Computed properties of CoCuGe2 (Pnnm)

This crystal was built from IrCuGe2 (Pmn21; itself made from PtSi by substitution) by replacing Ir by Co.

How was it computed?
The geometry is from PBEsol (GPAW, 650 eV cutoff) under symmetry constraints. Values from the machine-learned potential PET-OMat-S and RPBE (VASP) follow a separate relaxation.

Computing times, on virtual CPUs of a shared server
Method | k-points | One run
PBEsol (GPAW) | 11×8×6 | 1.8 min on 6 CPUs
RPBE (VASP) | 11×8×6 | not given
PET-OMat-S | n/a | under 1 s on 1 CPU
One run is the wall time to compute the 8-atom cell from scratch, at fixed geometry with those k-points, plus any analysis of its bands, orbitals and charges, which differs between methods.

A machine-learned potential finds that this structure, once disturbed, distorts and gains at least 5 meV per atom. The density of states is a broadened average over interpolated bands, and can be 20% or more from the value at the Fermi level itself. The properties listed below are for a state with no moment on Co.

Where are the atoms?
The crystal is orthorhombic (Pnnm). Its primitive cell in extended XYZ format, in Å:
8
Lattice="3.5513 0 0 0 4.8724 0 0 0 6.4804" pbc="T T T"
Cu 0 1.218 4.86
Cu 1.776 3.654 1.62
Ge 1.776 4.816 5.989
Ge 0 2.379 0.491
Ge 1.776 2.493 3.731
Ge 0 0.057 2.749
Co 1.776 1.218 1.62
Co 0 3.654 4.86

What does the calculation predict?
Method | Formation energy (eV/atom) | Volume per atom (Å³) | Bulk modulus (GPa) | Density of states at E_F (states/eV per atom)
PBEsol | −0.105 | 14.02 | n/a | 0.53
PET-OMat-S | −0.049 | 14.64 | 126 | n/a
RPBE | −0.015 | 15.05 | n/a | 0.60

It has no band gap in PBEsol, and the states at the Fermi level are mainly Co d.

What is known of its stability?
At 0 K, PET-OMat-S finds it unstable, with imaginary vibration in a supercell of 64 atoms (down to 48i cm⁻¹).